Relaxed structures: InGaZnO4

One point defect at a time was put into InGaZnO4: Zn interstitial; Ag interstitial. The perfect cell has 28 atoms. Its lattice was held, and the atoms relaxed.

A neutral Zn interstitial in InGaZnO4 (R3m), 28-atom cell, relaxed in r2SCAN (VASP):
{"group": "R3m", "cell": {"a": 6.638, "c": 25.807}, "sites": [["Ga", "3a", 0, 0, 0.4306], ["Ga", "9b", 0.0088, 0.5044, 0.4287], ["In", "3a", 0, 0, 0.184], ["In", "9b", 0.0018, 0.5009, 0.2165], ["O", "3a", 0, 0, 0.1], ["O", "3a", 0, 0, 0.3498], ["O", "3a", 0, 0, 0.5049], ["O", "3a", 0, 0, 0.9221], ["O", "9b", 0.007, 0.5035, 0.0904], ["O", "9b", 0.0349, 0.5174, 0.5017], ["O", "9b", 0.1731, 0.3462, 0.6883], ["O", "9b", 0.1791, 0.3581, 0.2605], ["Zn", "3a", 0, 0, 0.2748], ["Zn", "3a", 0, 0, 0.9962], ["Zn", "9b", 0.1781, 0.3562, 0.3362]]}

A neutral Zn interstitial in InGaZnO4 (R3m), 28-atom cell, relaxed in PBEsol (VASP):
{"group": "R3m", "cell": {"a": 6.635, "c": 25.799}, "sites": [["Ga", "3a", 0, 0, 0.4311], ["Ga", "9b", 0.0085, 0.5043, 0.4286], ["In", "3a", 0, 0, 0.1841], ["In", "9b", 0.0017, 0.5008, 0.2164], ["O", "3a", 0, 0, 0.0999], ["O", "3a", 0, 0, 0.3506], ["O", "3a", 0, 0, 0.5054], ["O", "3a", 0, 0, 0.9219], ["O", "9b", 0.0066, 0.5033, 0.0906], ["O", "9b", 0.0323, 0.5161, 0.502], ["O", "9b", 0.173, 0.346, 0.6881], ["O", "9b", 0.176, 0.352, 0.2598], ["Zn", "3a", 0, 0, 0.2756], ["Zn", "3a", 0, 0, 0.9959], ["Zn", "9b", 0.178, 0.356, 0.3362]]}

A neutral Ag interstitial in InGaZnO4 (R3m), 28-atom cell, relaxed in r2SCAN (VASP):
{"group": "R3m", "cell": {"a": 6.638, "c": 25.807}, "sites": [["Ag", "3a", 0, 0, 0.6227], ["Ga", "3a", 0, 0, 0.4352], ["Ga", "9b", 0.167, 0.3341, 0.7641], ["In", "3a", 0, 0, 0.2097], ["In", "9b", 0.1708, 0.3417, 0.5469], ["O", "3a", 0, 0, 0.0997], ["O", "3a", 0, 0, 0.3597], ["O", "3a", 0, 0, 0.5091], ["O", "3a", 0, 0, 0.9226], ["O", "9b", 0.0012, 0.5006, 0.0969], ["O", "9b", 0.0058, 0.5029, 0.5054], ["O", "9b", 0.0256, 0.5128, 0.9227], ["O", "9b", 0.1696, 0.3392, 0.6887], ["Zn", "3a", 0, 0, 0.9981], ["Zn", "9b", 0.0227, 0.5113, 0.0039]]}

A neutral Ag interstitial in InGaZnO4 (R3m), 28-atom cell, relaxed in PBEsol (VASP):
{"group": "R3m", "cell": {"a": 6.635, "c": 25.799}, "sites": [["Ag", "3a", 0, 0, 0.622], ["Ga", "3a", 0, 0, 0.4352], ["Ga", "9b", 0.167, 0.334, 0.7641], ["In", "3a", 0, 0, 0.2095], ["In", "9b", 0.1708, 0.3416, 0.5471], ["O", "3a", 0, 0, 0.0998], ["O", "3a", 0, 0, 0.3595], ["O", "3a", 0, 0, 0.5091], ["O", "3a", 0, 0, 0.9227], ["O", "9b", 0.0012, 0.5006, 0.0968], ["O", "9b", 0.006, 0.503, 0.5055], ["O", "9b", 0.0262, 0.5131, 0.9229], ["O", "9b", 0.1697, 0.3394, 0.6886], ["Zn", "3a", 0, 0, 0.9981], ["Zn", "9b", 0.022, 0.511, 0.0039]]}
